Relaxed structures: Hf3TiCN3

In Hf3TiCN3, every Ti atom was replaced by Si or W. Each began in the structure of Hf3TiCN3, and the atoms and the lattice relaxed within its symmetry.

Hf3SiCN3 (P4mm), unstable to distortion according to a learned potential, relaxed in PBE (VASP):
{"group": "P4mm", "cell": {"a": 3.193, "c": 9.139}, "sites": [["C", "1a", 0, 0, 0.2364], ["Hf", "1a", 0, 0, 0.4917], ["Hf", "1b", 0.5, 0.5, 0.2483], ["Hf", "1b", 0.5, 0.5, 0.7539], ["N", "1a", 0, 0, 0.7402], ["N", "1b", 0.5, 0.5, 0.5035], ["N", "1b", 0.5, 0.5, 0.997], ["Si", "1a", 0, 0, 0.0289]]}

Hf3WCN3 (P4mm), unstable to distortion according to a learned potential, relaxed in PBE (VASP):
{"group": "P4mm", "cell": {"a": 3.195, "c": 9.038}, "sites": [["C", "1a", 0, 0, 0.2492], ["Hf", "1a", 0, 0, 0.4928], ["Hf", "1b", 0.5, 0.5, 0.2393], ["Hf", "1b", 0.5, 0.5, 0.7615], ["N", "1a", 0, 0, 0.7466], ["N", "1b", 0.5, 0.5, 0.5043], ["N", "1b", 0.5, 0.5, 0.9985], ["W", "1a", 0, 0, 0.0078]]}
